Tetragonal Sc4FeCo3 from first principles

Sc4FeCo3 was built from Sc4RuCo3 (P4/mmm) by replacing Ru by Fe.

VASP relaxed the cell in PBEsol, with PBE PAW potentials (Sc_sv, Fe, Co), a 450 eV cutoff, Gaussian smearing of 0.1 eV. That geometry also served for r2SCAN (Quantum ESPRESSO). A copy was also relaxed with the machine-learned potential SevenNet-l3i5 and rMS-RPBEl (VASP).

Computing times, on virtual CPUs of a shared Intel Xeon server
Method | k-points | One run
PBEsol (VASP) | 11×11×3 | not given
r2SCAN (Quantum ESPRESSO) | 11×11×3 | 13 min on 16 CPUs
rMS-RPBEl (VASP) | 11×11×3 | not given
SevenNet-l3i5 | n/a | under 1 s on 1 CPU
One run is the wall time to compute the 8-atom cell from scratch, at fixed geometry with those k-points, plus any analysis of its bands, orbitals and charges, which differs between methods.

In a related crystal, the density of states at E_F still moved on a denser k-mesh. rMS-RPBEl is a regularised meta-GGA “made simple”, meant for molecules on metals. The density of states is a broadened average over interpolated bands, and can be 20% or more from the value at the Fermi level itself. The spins were started parallel, and another order may lie lower.

data_Sc4FeCo3
_symmetry_space_group_name_H-M 'P4/mmm'
_symmetry_Int_Tables_number 123
_cell_length_a 3.071
_cell_length_b 3.071
_cell_length_c 12.289
_cell_angle_alpha 90
_cell_angle_beta 90
_cell_angle_gamma 90
loop_
_atom_site_label
_atom_site_fract_x
_atom_site_fract_y
_atom_site_fract_z
Sc1 0 0 0.1254
Sc2 0 0 0.3765
Co1 0.5 0.5 0
Co2 0.5 0.5 0.248
Fe1 0.5 0.5 0.5

Property | Method and value
Formation energy (eV/atom) | PBEsol gives −0.289, SevenNet-l3i5 gives −0.344, rMS-RPBEl gives −0.241
Spin moment per atom (μB) | PBEsol gives 0.03, r2SCAN gives 0.28, rMS-RPBEl gives 0.06
Volume per atom (Å³) | PBEsol gives 14.49, SevenNet-l3i5 gives 15.10, rMS-RPBEl gives 15.49
Bulk modulus (GPa) | SevenNet-l3i5 gives 116
Density of states at E_F (states/eV per atom) | PBEsol gives 0.66, r2SCAN gives 0.63, rMS-RPBEl gives 0.56

It has no band gap in PBEsol, and the states at the Fermi level are mainly Fe d and Co d.

At 0 K, SevenNet-l3i5 finds no imaginary vibration in a supercell of 32 atoms.